Relaxed structures: FeRu4In5

Hydrostatic pressure was applied to FeRu4In5. The atoms and the lattice relaxed at each pressure.

FeRu4In5 (P4/mmm), spin-polarized, relaxed in MS-PBEl (VASP):
{"group": "P4/mmm", "cell": {"a": 3.26, "c": 15.476}, "sites": [["Fe", "1a", 0, 0, 0], ["In", "1d", 0.5, 0.5, 0.5], ["In", "2h", 0.5, 0.5, 0.0983], ["In", "2h", 0.5, 0.5, 0.2974], ["Ru", "2g", 0, 0, 0.191], ["Ru", "2g", 0, 0, 0.398]]}

FeRu4In5 (P4/mmm), at 2.5 GPa, spin-polarized, relaxed in PBEsol (VASP):
{"group": "P4/mmm", "cell": {"a": 3.183, "c": 15.638}, "sites": [["Fe", "1a", 0, 0, 0], ["In", "1d", 0.5, 0.5, 0.5], ["In", "2h", 0.5, 0.5, 0.0973], ["In", "2h", 0.5, 0.5, 0.2977], ["Ru", "2g", 0, 0, 0.1941], ["Ru", "2g", 0, 0, 0.3988]]}

FeRu4In5 (P4/mmm), at 2.5 GPa, spin-polarized, relaxed in MS-PBEl (VASP):
{"group": "P4/mmm", "cell": {"a": 3.242, "c": 15.407}, "sites": [["Fe", "1a", 0, 0, 0], ["In", "1d", 0.5, 0.5, 0.5], ["In", "2h", 0.5, 0.5, 0.0979], ["In", "2h", 0.5, 0.5, 0.2973], ["Ru", "2g", 0, 0, 0.1911], ["Ru", "2g", 0, 0, 0.3979]]}

FeRu4In5 (P4/mmm), at 5 GPa, spin-polarized, relaxed in PBEsol (VASP):
{"group": "P4/mmm", "cell": {"a": 3.167, "c": 15.575}, "sites": [["Fe", "1a", 0, 0, 0], ["In", "1d", 0.5, 0.5, 0.5], ["In", "2h", 0.5, 0.5, 0.0969], ["In", "2h", 0.5, 0.5, 0.2975], ["Ru", "2g", 0, 0, 0.194], ["Ru", "2g", 0, 0, 0.3987]]}

FeRu4In5 (P4/mmm), at 5 GPa, spin-polarized, relaxed in MS-PBEl (VASP):
{"group": "P4/mmm", "cell": {"a": 3.227, "c": 15.338}, "sites": [["Fe", "1a", 0, 0, 0], ["In", "1d", 0.5, 0.5, 0.5], ["In", "2h", 0.5, 0.5, 0.0974], ["In", "2h", 0.5, 0.5, 0.297], ["Ru", "2g", 0, 0, 0.1911], ["Ru", "2g", 0, 0, 0.3979]]}

FeRu4In5 (P4/mmm), at 7.5 GPa, spin-polarized, relaxed in PBEsol (VASP):
{"group": "P4/mmm", "cell": {"a": 3.153, "c": 15.515}, "sites": [["Fe", "1a", 0, 0, 0], ["In", "1d", 0.5, 0.5, 0.5], ["In", "2h", 0.5, 0.5, 0.0966], ["In", "2h", 0.5, 0.5, 0.2974], ["Ru", "2g", 0, 0, 0.1939], ["Ru", "2g", 0, 0, 0.3986]]}

FeRu4In5 (P4/mmm), at 7.5 GPa, spin-polarized, relaxed in MS-PBEl (VASP):
{"group": "P4/mmm", "cell": {"a": 3.212, "c": 15.287}, "sites": [["Fe", "1a", 0, 0, 0], ["In", "1d", 0.5, 0.5, 0.5], ["In", "2h", 0.5, 0.5, 0.0971], ["In", "2h", 0.5, 0.5, 0.2969], ["Ru", "2g", 0, 0, 0.1912], ["Ru", "2g", 0, 0, 0.3979]]}

FeRu4In5 (P4/mmm), at 10 GPa, spin-polarized, relaxed in PBEsol (VASP):
{"group": "P4/mmm", "cell": {"a": 3.14, "c": 15.459}, "sites": [["Fe", "1a", 0, 0, 0], ["In", "1d", 0.5, 0.5, 0.5], ["In", "2h", 0.5, 0.5, 0.0962], ["In", "2h", 0.5, 0.5, 0.2973], ["Ru", "2g", 0, 0, 0.1939], ["Ru", "2g", 0, 0, 0.3986]]}

FeRu4In5 (P4/mmm), at 10 GPa, spin-polarized, relaxed in MS-PBEl (VASP) (doubtful):
{"group": "P4/mmm", "cell": {"a": 3.197, "c": 15.228}, "sites": [["Fe", "1a", 0, 0, 0], ["In", "1d", 0.5, 0.5, 0.5], ["In", "2h", 0.5, 0.5, 0.0967], ["In", "2h", 0.5, 0.5, 0.2968], ["Ru", "2g", 0, 0, 0.1913], ["Ru", "2g", 0, 0, 0.3978]]}
